Tetragonal LuNbS4 from first principles

This crystal was modelled from ErNbS4 (I-4m2; itself made from TiO2 by substitution) by replacing Er by Lu.

PBEsol: plane-wave DFT (VASP), gave the structure
MACE-MPA-0: machine-learned potential, relaxed for itself

Computing times, on virtual CPUs of a shared server
Method | k-points | One run
PBEsol (VASP) | 8×8×8 | 37 s on 6 CPUs
r2SCAN (VASP) | 8×8×8 | 4.7 min on 2 CPUs
MACE-MPA-0 | n/a | under 1 s on 1 CPU
One run is the wall time to compute the 6-atom cell from scratch, at fixed geometry with those k-points, plus any analysis of its bands, orbitals and charges, which differs between methods.

A machine-learned potential finds that this structure, once disturbed, distorts and gains at least 72 meV per atom. The density of states is a broadened average over interpolated bands, and can be 20% or more from the value at the Fermi level itself. The formation energy's elemental references include the S8 molecule.

data_LuNbS4
_symmetry_space_group_name_H-M 'I-4m2'
_symmetry_Int_Tables_number 119
_cell_length_a 4.99
_cell_length_b 4.99
_cell_length_c 11.076
_cell_angle_alpha 90
_cell_angle_beta 90
_cell_angle_gamma 90
loop_
_atom_site_label
_atom_site_fract_x
_atom_site_fract_y
_atom_site_fract_z
S1 0 0.5 0.0341
S2 0 0 0.2407
Nb1 0 0.5 0.25
Lu1 0 0 0

Property | PBEsol | MACE-MPA-0
Formation energy (eV/atom) | −1.214 | −1.179
Volume per atom (Å³) | 22.98 | 24.67
Density of states at E_F (states/eV per atom) | 0.14 | n/a

It has no band gap in PBEsol, and the states at the Fermi level are mainly S p and Nb d.

At 0 K, MACE-MPA-0 finds it unstable, with imaginary vibration at the zone centre (down to 172i cm⁻¹).